Relaxed structures: Zn5S4Se

Films of Zn5S4Se with (010) faces were cut to different thicknesses. Each has the bulk's composition, and bare surfaces. Indices refer to the conventional cell of the ordered crystal (Cm). On the cubic axes of the simpler crystal in which S and Se aren't told apart, (010) is of the type {110}. The in-plane lattice was held at the bulk's, and all atoms relaxed.

The (010) surface of Zn5S4Se (Cm), 3.8 Å film, relaxed in PBEsol (VASP):
20
Lattice="11.4779 0 0 -2.5474 9.0244 0 0 0 14.9149" pbc="T T F"
Se 2.745 3.098 6.114
S 7.866 1.287 6.419
S 9.094 4.885 6.428
S 4.065 6.734 6.369
S -1.126 8.476 6.365
Zn 2.986 0.927 7.072
Zn 4.309 4.608 7.099
Zn 9.379 2.774 7.194
Zn -0.855 6.379 7.169
Zn 5.552 8.209 7.226
Zn 6.158 1.867 7.746
Zn 1.087 3.697 7.688
Zn 2.366 7.287 7.721
Zn 11.322 0.096 7.816
Zn 7.451 5.44 7.843
S 4.628 0.373 8.487
S -0.4 2.222 8.545
S 5.887 3.964 8.55
S 0.853 5.799 8.496
Se 7.211 7.61 8.801

The (010) surface of Zn5S4Se (Cm), 5.7 Å film, relaxed in PBEsol (VASP):
30
Lattice="11.4779 0 0 -2.5474 9.0244 0 0 0 16.8297" pbc="T T F"
Se 2.563 3.155 6.26
S 7.655 1.393 6.396
S 8.994 4.915 6.399
S 3.822 6.775 6.39
S -1.208 8.528 6.396
Zn 3.016 0.918 6.885
Zn 9.372 2.755 6.906
Zn 4.303 4.634 6.889
Zn -0.84 6.367 6.904
Zn 5.453 8.246 6.853
S 4.631 0.387 8.415
Zn 6.539 1.76 8.415
S -0.473 2.195 8.415
Zn 1.444 3.558 8.415
S 5.894 4.017 8.415
Zn 7.875 5.276 8.415
S 0.792 5.813 8.415
Zn 2.723 7.151 8.415
Se 7.167 7.62 8.415
Zn -2.283 8.987 8.415
Zn 3.016 0.918 9.945
Zn 9.372 2.755 9.923
Zn 4.303 4.634 9.941
Zn -0.84 6.367 9.926
Zn 5.453 8.246 9.977
S 7.655 1.393 10.434
S 8.994 4.915 10.431
S 3.822 6.775 10.44
S -1.208 8.528 10.434
Se 2.563 3.155 10.57

The (010) surface of Zn5S4Se (Cm), 7.7 Å film, relaxed in PBEsol (VASP):
40
Lattice="11.4779 0 0 -2.5474 9.0244 0 0 0 18.7446" pbc="T T F"
Se 2.576 3.147 6.203
S 7.643 1.386 6.361
S 9.002 4.922 6.363
S 3.821 6.766 6.378
S -1.203 8.541 6.375
Zn 5.411 8.258 6.927
Zn 2.98 0.942 6.983
Zn 9.311 2.772 6.975
Zn 4.252 4.636 6.982
Zn -0.891 6.398 6.997
Zn 1.338 3.6 8.235
Zn 0.182 0.011 8.288
Zn 6.47 1.767 8.302
Zn 7.793 5.3 8.274
Zn 2.659 7.169 8.315
S 4.585 0.393 8.489
S -0.538 2.225 8.457
S 5.855 4.019 8.469
S 0.735 5.844 8.482
Se 7.121 7.637 8.462
S 7.748 1.331 10.262
Se 2.656 3.125 10.283
S 9.05 4.905 10.255
S 3.927 6.737 10.287
S -1.158 8.532 10.276
Zn 9.671 2.657 10.43
Zn -0.542 6.279 10.443
Zn 3.328 0.788 10.471
Zn 4.647 4.523 10.457
Zn 5.803 8.113 10.51
Zn 6.121 1.886 11.748
Zn 11.265 0.124 11.763
Zn 0.946 3.745 11.818
Zn 7.446 5.454 11.761
Zn 2.298 7.285 11.77
S 4.537 0.409 12.382
S 10.834 2.254 12.367
S 5.81 4.029 12.369
S 0.63 5.899 12.383
Se 7.041 7.659 12.542
